Computed properties of Ba4CrCuF12 (C2/m)

This crystal was modelled from Ba2CuF6 (Cmce) by replacing 50% of the Cu by Cr in an ordered pattern.

Method
We optimised the atoms and lattice with plane-wave HSE06 in VASP, keeping the symmetry. We then ran local-orbital PBEsol+U (SIESTA; U = 4 eV on Cr 3d, U = 5 eV on Cu 3d) on the result. For comparison we relaxed it with r2SCAN (VASP).

Computing times, on virtual CPUs of a shared Intel Xeon server
Method | k-points | One run
HSE06 (VASP) | 2×2×2 | not given
r2SCAN (VASP) | 4×4×4 | not given
PBEsol+U (SIESTA) | 4×4×4 | 3.7 min on 4 CPUs
r2SCAN0 (VASP) | 2×2×2 | not given
PBEsol+DMFT (w2dynamics) | 6×6×6 | not given
One run is the wall time to compute the 18-atom cell from scratch, at fixed geometry with those k-points, plus any analysis of its bands, orbitals and charges, which differs between methods. Semilocal runs correct the energies, forces and stresses of HSE06 (VASP) for a coarse k-mesh, and a single run's time leaves them out. DMFT's k-points and times are for primitive cells, which can have fewer atoms, and one run covers its bands and all the iterations of its loop.

A machine-learned potential finds that this structure, once disturbed, distorts and gains at least 9 meV per atom. The HSE06 k-mesh is coarse, which can put its gap about 0.1 eV off. The spins were started parallel, and another order may lie lower.

Structure
The crystal is monoclinic (C2/m). Its primitive cell in extended XYZ format, in Å:
18
Lattice="7.7812 -3.0561 0.0003 7.7812 3.0561 -0.0003 0 -0.0005 6.1163" pbc="T T T"
F 1.901 0 0
F 13.661 0 0
F 5.932 0 3.058
F 9.631 0 3.058
F 3.891 1.516 1.529
F 11.672 -1.517 4.588
F 3.891 -1.517 4.588
F 11.672 1.516 1.529
F 7.781 -1.254 0.638
F 7.781 1.254 5.479
F 7.781 -2.419 4.315
F 7.781 2.419 1.801
Cr 0 0 0
Cu 7.781 0 3.058
Ba 5.379 0 0
Ba 10.184 0 0
Ba 2.406 0 3.058
Ba 13.157 0 3.058

Stability
At 0 K, the machine-learned potential PET-OMat-S finds it unstable, with imaginary vibration at the zone centre (down to 70i cm⁻¹).

Properties
Band gap (eV): HSE06 gives 4.06, r2SCAN gives 1.70, PBEsol+U gives 2.22
Formation energy (eV/atom): HSE06 gives −3.532, r2SCAN gives −3.649
Spin moment per atom (μB): HSE06 gives 0.17, r2SCAN gives 0.17, PBEsol+U gives 0.17
Volume per atom (Å³): HSE06 gives 16.16, r2SCAN gives 15.61

In HSE06 the conduction edge is mainly Cr d. Dynamical mean-field theory (PBEsol+DMFT in w2dynamics; U = 5.7 eV and J = 0.7 eV on Cr d; a static U of 12 eV on F p) describes the paramagnet at 600 K. Such results depend on U and J, and a gap is typically 0.6 eV off. The paramagnet is an insulator, whose states are 0% Cr d just below the gap and 90% just above. It has a gap of about 2.5 eV and unscreened d moments of up to 2.9 μB.